Relaxed structures: MnGa2Se4

Biaxial strain was applied to MnGa2Se4 in the (001) plane. Positive strain is tensile. The atoms and the rest of the lattice relaxed, so that the only stress is the imposed one.

MnGa2Se4 (I-4), spin-polarized, relaxed in LDA (GPAW):
{"group": "I-4", "cell": {"a": 5.505, "c": 10.742}, "sites": [["Ga", "2b", 0, 0, 0.5], ["Ga", "2d", 0, 0.5, 0.75], ["Mn", "2a", 0, 0, 0], ["Se", "8g", 0.2295, 0.2636, 0.3647]]}

MnGa2Se4 (I-4), spin-polarized, relaxed in B3LYP (our DFT code):
{"group": "I-4", "cell": {"a": 5.842, "c": 11.068}, "sites": [["Ga", "2b", 0, 0, 0.5], ["Ga", "2d", 0, 0.5, 0.75], ["Mn", "2a", 0, 0, 0], ["Se", "8g", 0.239, 0.2404, 0.3684]]}

MnGa2Se4 (I-4), -1.2% biaxial strain in the (001) plane, spin-polarized, relaxed in HSE06 (our DFT code):
{"group": "I-4", "cell": {"a": 5.679, "c": 10.989}, "sites": [["Ga", "2b", 0, 0, 0.5], ["Ga", "2d", 0, 0.5, 0.75], ["Mn", "2a", 0, 0, 0], ["Se", "8g", 0.2329, 0.2456, 0.3661]]}

MnGa2Se4 (I-4), -1.2% biaxial strain in the (001) plane, spin-polarized, relaxed in PBEsol (our DFT code):
{"group": "I-4", "cell": {"a": 5.521, "c": 10.943}, "sites": [["Ga", "2b", 0, 0, 0.5], ["Ga", "2d", 0, 0.5, 0.75], ["Mn", "2a", 0, 0, 0], ["Se", "8g", 0.2291, 0.2603, 0.3649]]}

MnGa2Se4 (I-4), -1.2% biaxial strain in the (001) plane, spin-polarized, relaxed in r2SCAN (our DFT code):
{"group": "I-4", "cell": {"a": 5.633, "c": 10.989}, "sites": [["Ga", "2b", 0, 0, 0.5], ["Ga", "2d", 0, 0.5, 0.75], ["Mn", "2a", 0, 0, 0], ["Se", "8g", 0.2329, 0.249, 0.3663]]}

MnGa2Se4 (I-4), -1.2% biaxial strain in the (001) plane, spin-polarized, relaxed in LDA (GPAW):
{"group": "I-4", "cell": {"a": 5.439, "c": 10.88}, "sites": [["Ga", "2b", 0, 0, 0.5], ["Ga", "2d", 0, 0.5, 0.75], ["Mn", "2a", 0, 0, 0], ["Se", "8g", 0.2276, 0.2661, 0.3645]]}

MnGa2Se4 (I-4), -1.2% biaxial strain in the (001) plane, spin-polarized, relaxed in B3LYP (our DFT code):
{"group": "I-4", "cell": {"a": 5.772, "c": 11.196}, "sites": [["Ga", "2b", 0, 0, 0.5], ["Ga", "2d", 0, 0.5, 0.75], ["Mn", "2a", 0, 0, 0], ["Se", "8g", 0.2372, 0.2428, 0.3681]]}

MnGa2Se4 (I-4), -2.4% biaxial strain in the (001) plane, spin-polarized, relaxed in HSE06 (our DFT code):
{"group": "I-4", "cell": {"a": 5.61, "c": 11.123}, "sites": [["Ga", "2b", 0, 0, 0.5], ["Ga", "2d", 0, 0.5, 0.75], ["Mn", "2a", 0, 0, 0], ["Se", "8g", 0.2311, 0.2481, 0.3658]]}

MnGa2Se4 (I-4), -2.4% biaxial strain in the (001) plane, spin-polarized, relaxed in PBEsol (our DFT code):
{"group": "I-4", "cell": {"a": 5.454, "c": 11.079}, "sites": [["Ga", "2b", 0, 0, 0.5], ["Ga", "2d", 0, 0.5, 0.75], ["Mn", "2a", 0, 0, 0], ["Se", "8g", 0.2272, 0.2628, 0.3647]]}

MnGa2Se4 (I-4), -2.4% biaxial strain in the (001) plane, spin-polarized, relaxed in r2SCAN (our DFT code):
{"group": "I-4", "cell": {"a": 5.565, "c": 11.127}, "sites": [["Ga", "2b", 0, 0, 0.5], ["Ga", "2d", 0, 0.5, 0.75], ["Mn", "2a", 0, 0, 0], ["Se", "8g", 0.2311, 0.2514, 0.3661]]}

MnGa2Se4 (I-4), -2.4% biaxial strain in the (001) plane, spin-polarized, relaxed in LDA (GPAW):
{"group": "I-4", "cell": {"a": 5.373, "c": 11.016}, "sites": [["Ga", "2b", 0, 0, 0.5], ["Ga", "2d", 0, 0.5, 0.75], ["Mn", "2a", 0, 0, 0], ["Se", "8g", 0.2258, 0.2685, 0.3643]]}

MnGa2Se4 (I-4), -2.4% biaxial strain in the (001) plane, spin-polarized, relaxed in B3LYP (our DFT code):
{"group": "I-4", "cell": {"a": 5.702, "c": 11.326}, "sites": [["Ga", "2b", 0, 0, 0.5], ["Ga", "2d", 0, 0.5, 0.75], ["Mn", "2a", 0, 0, 0], ["Se", "8g", 0.2354, 0.2453, 0.3678]]}

MnGa2Se4 (I-4), -3.6% biaxial strain in the (001) plane, spin-polarized, relaxed in HSE06 (our DFT code):
{"group": "I-4", "cell": {"a": 5.541, "c": 11.254}, "sites": [["Ga", "2b", 0, 0, 0.5], ["Ga", "2d", 0, 0.5, 0.75], ["Mn", "2a", 0, 0, 0], ["Se", "8g", 0.2293, 0.2506, 0.3655]]}

MnGa2Se4 (I-4), -3.6% biaxial strain in the (001) plane, spin-polarized, relaxed in PBEsol (our DFT code):
{"group": "I-4", "cell": {"a": 5.387, "c": 11.211}, "sites": [["Ga", "2b", 0, 0, 0.5], ["Ga", "2d", 0, 0.5, 0.75], ["Mn", "2a", 0, 0, 0], ["Se", "8g", 0.2253, 0.2653, 0.3644]]}

MnGa2Se4 (I-4), -3.6% biaxial strain in the (001) plane, spin-polarized, relaxed in r2SCAN (our DFT code):
{"group": "I-4", "cell": {"a": 5.496, "c": 11.261}, "sites": [["Ga", "2b", 0, 0, 0.5], ["Ga", "2d", 0, 0.5, 0.75], ["Mn", "2a", 0, 0, 0], ["Se", "8g", 0.2294, 0.2538, 0.3658]]}

MnGa2Se4 (I-4), -3.6% biaxial strain in the (001) plane, spin-polarized, relaxed in LDA (GPAW):
{"group": "I-4", "cell": {"a": 5.307, "c": 11.15}, "sites": [["Ga", "2b", 0, 0, 0.5], ["Ga", "2d", 0, 0.5, 0.75], ["Mn", "2a", 0, 0, 0], ["Se", "8g", 0.224, 0.2709, 0.3641]]}

MnGa2Se4 (I-4), -3.6% biaxial strain in the (001) plane, spin-polarized, relaxed in B3LYP (our DFT code):
{"group": "I-4", "cell": {"a": 5.632, "c": 11.452}, "sites": [["Ga", "2b", 0, 0, 0.5], ["Ga", "2d", 0, 0.5, 0.75], ["Mn", "2a", 0, 0, 0], ["Se", "8g", 0.2336, 0.2478, 0.3675]]}

MnGa2Se4 (I-4), -3.6% biaxial strain in the (001) plane, other dimensions held, spin-polarized, relaxed in HSE06 (our DFT code):
{"group": "I-4", "cell": {"a": 5.541, "c": 10.85}, "sites": [["Ga", "2b", 0, 0, 0.5], ["Ga", "2d", 0, 0.5, 0.75], ["Mn", "2a", 0, 0, 0], ["Se", "8g", 0.2264, 0.2538, 0.3634]]}

MnGa2Se4 (I-4), -3.6% biaxial strain in the (001) plane, other dimensions held, spin-polarized, relaxed in PBEsol (our DFT code):
{"group": "I-4", "cell": {"a": 5.387, "c": 10.806}, "sites": [["Ga", "2b", 0, 0, 0.5], ["Ga", "2d", 0, 0.5, 0.75], ["Mn", "2a", 0, 0, 0], ["Se", "8g", 0.2225, 0.2683, 0.3623]]}

MnGa2Se4 (I-4), -3.6% biaxial strain in the (001) plane, other dimensions held, spin-polarized, relaxed in r2SCAN (our DFT code):
{"group": "I-4", "cell": {"a": 5.496, "c": 10.847}, "sites": [["Ga", "2b", 0, 0, 0.5], ["Ga", "2d", 0, 0.5, 0.75], ["Mn", "2a", 0, 0, 0], ["Se", "8g", 0.2267, 0.2569, 0.3638]]}

MnGa2Se4 (I-4), -3.6% biaxial strain in the (001) plane, other dimensions held, spin-polarized, relaxed in LDA (GPAW):
{"group": "I-4", "cell": {"a": 5.307, "c": 10.742}, "sites": [["Ga", "2b", 0, 0, 0.5], ["Ga", "2d", 0, 0.5, 0.75], ["Mn", "2a", 0, 0, 0], ["Se", "8g", 0.2212, 0.2743, 0.362]]}

MnGa2Se4 (I-4), -3.6% biaxial strain in the (001) plane, other dimensions held, spin-polarized, relaxed in B3LYP (our DFT code):
{"group": "I-4", "cell": {"a": 5.632, "c": 11.066}, "sites": [["Ga", "2b", 0, 0, 0.5], ["Ga", "2d", 0, 0.5, 0.75], ["Mn", "2a", 0, 0, 0], ["Se", "8g", 0.231, 0.2506, 0.3655]]}
